TiZn2 (Fd-3m)

This crystal was modelled from MgZn2 (P63/mmc) by replacing Mg by Ti, then relaxing it anew from a structure of space group Fd-3m.

PBEsol: plane-wave DFT (VASP), gave the structure
PET-OMat-S: machine-learned potential, relaxed for itself
PBE: plane-wave DFT (GPAW), at the PBEsol geometry

Computing times, on virtual CPUs of a shared server
Method | k-points | One run
PBEsol (VASP) | 9×9×9 | not given
PBE (GPAW) | 9×9×9 | 1.9 min on 2 CPUs
PET-OMat-S | n/a | under 1 s on 1 CPU
One run is the wall time to compute the 6-atom cell from scratch, at fixed geometry with those k-points, plus any analysis of its bands, orbitals and charges, which differs between methods.

The density of states is a broadened average over interpolated bands, and can be 20% or more from the value at the Fermi level itself. Bulk TiZn2 (Fd-3m) was computed with parallel spins. At its relaxed geometry under PBEsol, the lower of two antiparallel starts ends about 20 meV per magnetic atom higher, and no other order was tried.

{"space_group": "Fd-3m (No. 227, origin choice 1)", "abc_angstrom": [7.029, 7.029, 7.029], "angles": [90, 90, 90], "sites": [["Ti", "8b", 0, 0, 0.5], ["Zn", "16c", 0.125, 0.125, 0.125]]}

Property | PBEsol | PET-OMat-S | PBE
Formation energy (eV/atom) | −0.211 | −0.201 | n/a
Spin moment per atom (μB) | 0.35 | n/a | 0.37
Volume per atom (Å³) | 14.47 | 15.18 | n/a
Bulk modulus (GPa) | n/a | 101 | n/a
Density of states within 0.4 eV of E_F (states/eV per atom) | 0.74 | n/a | 0.68

It has no band gap in PBEsol, and the states at the Fermi level are mainly Ti d.

At 0 K, PET-OMat-S finds no imaginary vibration in a supercell of 48 atoms.